Relaxed structures: Ba2CuSi2O7

Hydrostatic pressure was applied to Ba2CuSi2O7. The atoms and the lattice relaxed at each pressure.

Ba2CuSi2O7 (P-421m), spin-polarized, relaxed in HSE06:
{"group": "P-42_1m", "cell": {"a": 8.316, "c": 5.308}, "sites": [["Ba", "4e", 0.1671, 0.6671, 0.5097], ["Cu", "2a", 0, 0, 0], ["O", "2c", 0, 0.5, 0.1306], ["O", "4e", 0.1346, 0.3654, 0.7249], ["O", "8f", 0.079, 0.1972, 0.1568], ["Si", "4e", 0.1344, 0.3656, 0.0267]]}

Ba2CuSi2O7 (P-421m), spin-polarized, relaxed in PBEsol:
{"group": "P-42_1m", "cell": {"a": 8.309, "c": 5.235}, "sites": [["Ba", "4e", 0.1671, 0.6671, 0.5084], ["Cu", "2a", 0, 0, 0], ["O", "2c", 0, 0.5, 0.1327], ["O", "4e", 0.1334, 0.3666, 0.716], ["O", "8f", 0.0795, 0.196, 0.1572], ["Si", "4e", 0.1346, 0.3654, 0.0234]]}

Ba2CuSi2O7 (P-421m), spin-polarized, relaxed in r2SCAN+rVV10:
{"group": "P-42_1m", "cell": {"a": 8.309, "c": 5.246}, "sites": [["Ba", "4e", 0.1669, 0.6669, 0.5077], ["Cu", "2a", 0, 0, 0], ["O", "2c", 0, 0.5, 0.1289], ["O", "4e", 0.1339, 0.3661, 0.7184], ["O", "8f", 0.0787, 0.1971, 0.1553], ["Si", "4e", 0.1344, 0.3656, 0.0236]]}

Ba2CuSi2O7 (P-421m), at 2 GPa, spin-polarized, relaxed in HSE06:
{"group": "P-42_1m", "cell": {"a": 8.271, "c": 5.253}, "sites": [["Ba", "4e", 0.1668, 0.6668, 0.5089], ["Cu", "2a", 0, 0, 0], ["O", "2c", 0, 0.5, 0.1313], ["O", "4e", 0.1349, 0.3651, 0.723], ["O", "8f", 0.0788, 0.1967, 0.159], ["Si", "4e", 0.1347, 0.3653, 0.0271]]}

Ba2CuSi2O7 (P-421m), at 2 GPa, spin-polarized, relaxed in PBEsol:
{"group": "P-42_1m", "cell": {"a": 8.266, "c": 5.178}, "sites": [["Ba", "4e", 0.1668, 0.6668, 0.5076], ["Cu", "2a", 0, 0, 0], ["O", "2c", 0, 0.5, 0.1332], ["O", "4e", 0.1336, 0.3664, 0.7137], ["O", "8f", 0.0792, 0.1955, 0.1593], ["Si", "4e", 0.1349, 0.3651, 0.0237]]}

Ba2CuSi2O7 (P-421m), at 2 GPa, spin-polarized, relaxed in r2SCAN:
{"group": "P-42_1m", "cell": {"a": 8.289, "c": 5.225}, "sites": [["Ba", "4e", 0.1669, 0.6669, 0.5076], ["Cu", "2a", 0, 0, 0], ["O", "2c", 0, 0.5, 0.1289], ["O", "4e", 0.134, 0.366, 0.7179], ["O", "8f", 0.0786, 0.1969, 0.156], ["Si", "4e", 0.1345, 0.3655, 0.0238]]}

Ba2CuSi2O7 (P-421m), at 2 GPa, spin-polarized, relaxed in r2SCAN+rVV10:
{"group": "P-42_1m", "cell": {"a": 8.269, "c": 5.19}, "sites": [["Ba", "4e", 0.1667, 0.6667, 0.5072], ["Cu", "2a", 0, 0, 0], ["O", "2c", 0, 0.5, 0.1292], ["O", "4e", 0.1341, 0.3659, 0.7161], ["O", "8f", 0.0785, 0.1966, 0.1572], ["Si", "4e", 0.1346, 0.3654, 0.0238]]}

Ba2CuSi2O7 (P-421m), at 4 GPa, spin-polarized, relaxed in HSE06:
{"group": "P-42_1m", "cell": {"a": 8.232, "c": 5.202}, "sites": [["Ba", "4e", 0.1665, 0.6665, 0.5083], ["Cu", "2a", 0, 0, 0], ["O", "2c", 0, 0.5, 0.1317], ["O", "4e", 0.1351, 0.3649, 0.721], ["O", "8f", 0.0786, 0.1963, 0.1609], ["Si", "4e", 0.135, 0.365, 0.0275]]}

Ba2CuSi2O7 (P-421m), at 4 GPa, spin-polarized, relaxed in PBEsol:
{"group": "P-42_1m", "cell": {"a": 8.227, "c": 5.124}, "sites": [["Ba", "4e", 0.1666, 0.6666, 0.507], ["Cu", "2a", 0, 0, 0], ["O", "2c", 0, 0.5, 0.1334], ["O", "4e", 0.1338, 0.3662, 0.7114], ["O", "8f", 0.079, 0.1951, 0.1612], ["Si", "4e", 0.1352, 0.3648, 0.0239]]}

Ba2CuSi2O7 (P-421m), at 4 GPa, spin-polarized, relaxed in r2SCAN:
{"group": "P-42_1m", "cell": {"a": 8.252, "c": 5.172}, "sites": [["Ba", "4e", 0.1666, 0.6666, 0.5071], ["Cu", "2a", 0, 0, 0], ["O", "2c", 0, 0.5, 0.1292], ["O", "4e", 0.1342, 0.3658, 0.7156], ["O", "8f", 0.0785, 0.1965, 0.1578], ["Si", "4e", 0.1347, 0.3653, 0.024]]}

Ba2CuSi2O7 (P-421m), at 4 GPa, spin-polarized, relaxed in r2SCAN+rVV10:
{"group": "P-42_1m", "cell": {"a": 8.234, "c": 5.138}, "sites": [["Ba", "4e", 0.1664, 0.6664, 0.5068], ["Cu", "2a", 0, 0, 0], ["O", "2c", 0, 0.5, 0.1293], ["O", "4e", 0.1342, 0.3658, 0.7137], ["O", "8f", 0.0783, 0.1962, 0.1588], ["Si", "4e", 0.1349, 0.3651, 0.0239]]}

Ba2CuSi2O7 (P-421m), at 6 GPa, spin-polarized, relaxed in HSE06:
{"group": "P-42_1m", "cell": {"a": 8.196, "c": 5.154}, "sites": [["Ba", "4e", 0.1662, 0.6662, 0.5079], ["Cu", "2a", 0, 0, 0], ["O", "2c", 0, 0.5, 0.1318], ["O", "4e", 0.1353, 0.3647, 0.719], ["O", "8f", 0.0784, 0.1959, 0.1627], ["Si", "4e", 0.1353, 0.3647, 0.0277]]}

Ba2CuSi2O7 (P-421m), at 6 GPa, spin-polarized, relaxed in PBEsol:
{"group": "P-42_1m", "cell": {"a": 8.193, "c": 5.074}, "sites": [["Ba", "4e", 0.1663, 0.6663, 0.5066], ["Cu", "2a", 0, 0, 0], ["O", "2c", 0, 0.5, 0.1333], ["O", "4e", 0.134, 0.366, 0.709], ["O", "8f", 0.0787, 0.1948, 0.1629], ["Si", "4e", 0.1355, 0.3645, 0.024]]}

Ba2CuSi2O7 (P-421m), at 6 GPa, spin-polarized, relaxed in r2SCAN:
{"group": "P-42_1m", "cell": {"a": 8.218, "c": 5.122}, "sites": [["Ba", "4e", 0.1664, 0.6664, 0.5067], ["Cu", "2a", 0, 0, 0], ["O", "2c", 0, 0.5, 0.1292], ["O", "4e", 0.1344, 0.3656, 0.7133], ["O", "8f", 0.0783, 0.1962, 0.1593], ["Si", "4e", 0.135, 0.365, 0.024]]}

Ba2CuSi2O7 (P-421m), at 6 GPa, spin-polarized, relaxed in r2SCAN+rVV10:
{"group": "P-42_1m", "cell": {"a": 8.202, "c": 5.088}, "sites": [["Ba", "4e", 0.1662, 0.6662, 0.5065], ["Cu", "2a", 0, 0, 0], ["O", "2c", 0, 0.5, 0.1292], ["O", "4e", 0.1344, 0.3656, 0.7113], ["O", "8f", 0.0781, 0.1959, 0.1602], ["Si", "4e", 0.1351, 0.3649, 0.0239]]}
